Hexagonal MgReN2 from first principles

This crystal was built from BeMnN2 (P63/mmc; itself made from MgMoN2 by substitution) by replacing Mn by Re, then replacing Be by Mg.

Method
The geometry is from r2SCAN (VASP, 520 eV cutoff) under symmetry constraints. Values from the machine-learned potential PET-MAD-S 1.6 follow a separate relaxation.

Computing times, on virtual CPUs of a shared Intel Xeon server
Method | k-points | One run
r2SCAN (VASP) | 17×17×4 | not given
r2SCAN (GPAW) | 17×17×4 | 3.5 min on 8 CPUs
r2SCAN+rVV10 (VASP) | 17×17×4 | not given
PET-MAD-S 1.6 | n/a | under 1 s on 1 CPU
One run is the wall time to compute the 8-atom cell from scratch, at fixed geometry with those k-points, plus any analysis of its bands, orbitals and charges, which differs between methods.

The density of states is a broadened average over interpolated bands, and can be 20% or more from the value at the Fermi level itself.

Structure
The crystal is hexagonal, P63/mmc (No. 194), with a = 2.902 Å, c = 10.716 Å. Its sites are Mg 2a (0, 0, 0); N 4f (1/3, 2/3, 0.1265); Re 2d (2/3, 1/3, 1/4).

Stability
At 0 K, PET-MAD-S 1.6 finds it unstable, with imaginary vibration in a supercell of 32 atoms (down to 102i cm⁻¹).

Properties
Property | Method and value
Formation energy (eV/atom) | r2SCAN gives −0.450, PET-MAD-S 1.6 gives −0.548
Volume per atom (Å³) | r2SCAN gives 9.77, PET-MAD-S 1.6 gives 9.47
Bulk modulus (GPa) | PET-MAD-S 1.6 gives 216
Density of states at E_F (states/eV per atom) | r2SCAN gives 0.72

It has no band gap in r2SCAN, and the states at the Fermi level are mainly Re d.